Relaxed structures: MgCd5Hg2Te8

One point defect at a time was put into MgCd5Hg2Te8: Te vacancy (site 1 of 8); Te vacancy (site 5 of 8). The perfect cell has 32 atoms. Its lattice was held, and the atoms relaxed.

MgCd5Hg2Te8 (Pm), relaxed in r2SCAN (our DFT code):
{"group": "Pm", "cell": {"a": 4.349, "b": 6.071, "c": 17.218, "beta": 91.57}, "sites": [["Cd", "1a", 0.7552, 0, 0.9361], ["Cd", "1a", 0.7677, 0, 0.1863], ["Cd", "1b", 0.2344, 0.5, 0.5669], ["Cd", "1b", 0.2474, 0.5, 0.8113], ["Cd", "1b", 0.2659, 0.5, 0.0572], ["Hg", "1a", 0.7668, 0, 0.4346], ["Hg", "1b", 0.2644, 0.5, 0.3127], ["Mg", "1a", 0.7161, 0, 0.6897], ["Te", "1a", 0.1703, 0, 0.572], ["Te", "1a", 0.2288, 0, 0.81], ["Te", "1a", 0.2861, 0, 0.3097], ["Te", "1a", 0.2961, 0, 0.0601], ["Te", "1b", 0.6824, 0.5, 0.4414], ["Te", "1b", 0.7348, 0.5, 0.6894], ["Te", "1b", 0.7396, 0.5, 0.9374], ["Te", "1b", 0.8441, 0.5, 0.1851]]}

MgCd5Hg2Te8 (Pm), relaxed in PBEsol (our DFT code):
{"group": "Pm", "cell": {"a": 4.268, "b": 5.971, "c": 17.007, "beta": 91.2}, "sites": [["Cd", "1a", 0.7495, 0, 0.9365], ["Cd", "1a", 0.758, 0, 0.186], ["Cd", "1b", 0.2446, 0.5, 0.5638], ["Cd", "1b", 0.2489, 0.5, 0.8126], ["Cd", "1b", 0.2647, 0.5, 0.0614], ["Hg", "1a", 0.7536, 0, 0.4366], ["Hg", "1b", 0.2578, 0.5, 0.3126], ["Mg", "1a", 0.7313, 0, 0.6889], ["Te", "1a", 0.2011, 0, 0.5689], ["Te", "1a", 0.2447, 0, 0.8107], ["Te", "1a", 0.2622, 0, 0.0609], ["Te", "1a", 0.2757, 0, 0.3098], ["Te", "1b", 0.723, 0.5, 0.4406], ["Te", "1b", 0.7409, 0.5, 0.6889], ["Te", "1b", 0.748, 0.5, 0.9372], ["Te", "1b", 0.7959, 0.5, 0.1846]]}

MgCd5Hg2Te8 (Pm), relaxed in LDA (CP2K):
{"group": "Pm", "cell": {"a": 4.228, "b": 5.966, "c": 16.915, "beta": 90.38}, "sites": [["Cd", "1a", 0.7501, 0, 0.9371], ["Cd", "1a", 0.7516, 0, 0.1869], ["Cd", "1b", 0.2484, 0.5, 0.5632], ["Cd", "1b", 0.2494, 0.5, 0.8126], ["Cd", "1b", 0.2517, 0.5, 0.0623], ["Hg", "1a", 0.7507, 0, 0.4368], ["Hg", "1b", 0.2519, 0.5, 0.3125], ["Mg", "1a", 0.7481, 0, 0.6877], ["Te", "1a", 0.242, 0, 0.5668], ["Te", "1a", 0.2505, 0, 0.8116], ["Te", "1a", 0.2521, 0, 0.0614], ["Te", "1a", 0.2546, 0, 0.3098], ["Te", "1b", 0.7439, 0.5, 0.4403], ["Te", "1b", 0.7481, 0.5, 0.6887], ["Te", "1b", 0.7503, 0.5, 0.9372], ["Te", "1b", 0.7566, 0.5, 0.1851]]}

A neutral Te vacancy (site 1 of 8) in MgCd5Hg2Te8 (Pm), 32-atom cell, relaxed in r2SCAN (our DFT code):
31
Lattice="-4.3484 6.0712 -0.0799 -4.3484 -6.0712 -0.0799 -4.1927 0 17.1378" pbc="T T T"
Te -5.808 -3.358 0.825
Te -5.808 3.358 0.825
Cd -5.486 0 1.202
Cd -1.099 0 1.434
Te -3.552 0 3.138
Te -7.656 0 3.182
Cd -3.096 -3.018 3.32
Cd -3.096 3.018 3.32
Te -5.334 -3.082 5.222
Te -5.334 3.082 5.222
Mg -9.634 0 5.358
Mg -5.407 0 5.362
Te -3.206 0 7.213
Te -7.562 0 7.283
Cd -7.514 -3.06 7.431
Cd -7.514 3.06 7.431
Hg -9.71 0 9.384
Te -5.368 -2.934 9.496
Hg -5.343 0 9.518
Te -5.368 2.934 9.496
Hg -7.589 -3.029 11.609
Hg -7.589 3.029 11.609
Te -3.035 0 11.742
Te -7.563 0 11.874
Cd -5.267 0 13.545
Cd -9.74 0 13.618
Te -9.514 -3.254 13.997
Te -9.514 3.254 13.997
Cd -7.511 -3.228 15.965
Te -11.158 0 16.033
Cd -7.511 3.228 15.965

A neutral Te vacancy (site 1 of 8) in MgCd5Hg2Te8 (Pm), 32-atom cell, relaxed in PBEsol (our DFT code):
31
Lattice="-4.2679 5.9706 -0.0648 -4.2679 -5.9706 -0.0648 -4.1706 0 16.9417" pbc="T T T"
Te -5.57 -3.236 0.857
Te -5.57 3.236 0.857
Cd -5.375 0 1.184
Cd -0.97 0 1.337
Te -3.381 0 3.071
Cd -3.096 -2.977 3.239
Te -7.465 0 3.204
Cd -3.096 2.977 3.239
Te -5.265 -3.019 5.186
Te -5.265 3.019 5.186
Mg -9.544 0 5.275
Mg -5.308 0 5.288
Te -7.461 0 7.24
Te -3.191 0 7.203
Cd -7.41 -2.998 7.347
Cd -7.41 2.998 7.347
Hg -9.551 0 9.323
Te -5.304 -2.931 9.424
Hg -5.32 0 9.43
Te -5.304 2.931 9.424
Hg -7.453 -2.98 11.521
Hg -7.453 2.98 11.521
Te -3.074 0 11.584
Te -7.479 0 11.743
Cd -9.646 0 13.499
Cd -5.221 0 13.458
Te -9.444 -3.155 13.826
Te -9.444 3.155 13.826
Cd -7.424 -3.121 15.809
Cd -7.424 3.121 15.809
Te -11.12 0 15.877

A neutral Te vacancy (site 5 of 8) in MgCd5Hg2Te8 (Pm), 32-atom cell, relaxed in r2SCAN (our DFT code):
31
Lattice="-4.3484 6.0712 -0.0799 -4.3484 -6.0712 -0.0799 -4.1927 0 17.1378" pbc="T T T"
Cd -5.429 0 0.828
Cd -1.137 0 0.939
Te -5.372 -3.094 1.036
Te -5.372 3.094 1.036
Cd -3.283 -3.056 3.08
Te -3.519 0 3.093
Cd -3.283 3.056 3.08
Te -7.716 0 3.265
Mg -1.385 0 4.891
Mg -5.55 0 5.011
Te -5.806 -3.162 5.226
Te -5.806 3.162 5.226
Te -4.035 0 7.366
Cd -7.305 -3.37 7.547
Cd -7.305 3.37 7.547
Te -5.046 -3.397 9.362
Te -5.046 3.397 9.362
Hg -9.421 0 9.642
Hg -5.249 0 9.837
Te -7.192 0 11.77
Hg -7.337 -3.057 11.868
Te -3.006 0 11.859
Hg -7.337 3.057 11.868
Cd -9.637 0 13.903
Cd -5.155 0 13.941
Te -9.521 -2.991 13.968
Te -9.521 2.991 13.968
Cd -7.407 -3.029 16.006
Te -11.75 0 16.024
Te -7.39 0 15.98
Cd -7.407 3.029 16.006

A neutral Te vacancy (site 5 of 8) in MgCd5Hg2Te8 (Pm), 32-atom cell, relaxed in PBEsol (our DFT code):
31
Lattice="-4.2679 5.9706 -0.0648 -4.2679 -5.9706 -0.0648 -4.1706 0 16.9417" pbc="T T T"
Cd -5.368 0 0.886
Te -5.281 -3.002 1.019
Cd -1.075 0 1.001
Te -5.281 3.002 1.019
Te -3.381 0 3.044
Cd -3.172 -3.006 3.081
Cd -3.172 3.006 3.081
Te -7.659 0 3.318
Mg -5.41 0 4.987
Mg -1.444 0 5.087
Te -5.545 -3.032 5.244
Te -5.545 3.032 5.244
Te -3.721 0 7.225
Cd -7.346 -3.148 7.378
Cd -7.346 3.148 7.378
Te -5.124 -3.253 9.319
Te -5.124 3.253 9.319
Hg -9.404 0 9.579
Hg -5.055 0 9.698
Te -7.144 0 11.55
Hg -7.281 -2.988 11.658
Hg -7.281 2.988 11.658
Te -3.004 0 11.784
Te -9.394 -2.952 13.745
Te -9.394 2.952 13.745
Cd -9.437 0 13.768
Cd -5.173 0 13.785
Cd -7.309 -2.982 15.827
Te -11.599 0 15.845
Te -7.294 0 15.816
Cd -7.309 2.982 15.827

A neutral Te vacancy (site 5 of 8) in MgCd5Hg2Te8 (Pm), 32-atom cell, relaxed in LDA (CP2K):
31
Lattice="-4.2277 5.9664 -0.0341 -4.2277 -5.9664 -0.0341 -4.252 0 16.8813" pbc="T T T"
Cd -5.311 0 0.937
Cd -1.042 0 0.995
Te -5.253 -3.001 1.057
Te -5.253 3.001 1.057
Cd -3.151 -2.998 3.114
Te -3.29 0 3.051
Cd -3.151 2.998 3.114
Te -7.51 0 3.351
Mg -5.285 0 5.037
Mg -1.356 0 5.102
Te -5.419 -3.055 5.305
Te -5.419 3.055 5.305
Te -3.59 0 7.263
Cd -7.387 -3.095 7.358
Cd -7.387 3.095 7.358
Te -5.202 -3.197 9.348
Te -5.202 3.197 9.348
Hg -9.492 0 9.549
Hg -5.161 0 9.627
Te -7.233 0 11.515
Hg -7.346 -2.987 11.615
Hg -7.346 2.987 11.615
Te -3.109 0 11.729
Te -9.433 -2.959 13.722
Cd -9.474 0 13.728
Cd -5.262 0 13.728
Te -9.433 2.959 13.722
Cd -7.366 -2.978 15.8
Te -11.608 0 15.833
Te -7.358 0 15.774
Cd -7.366 2.978 15.8
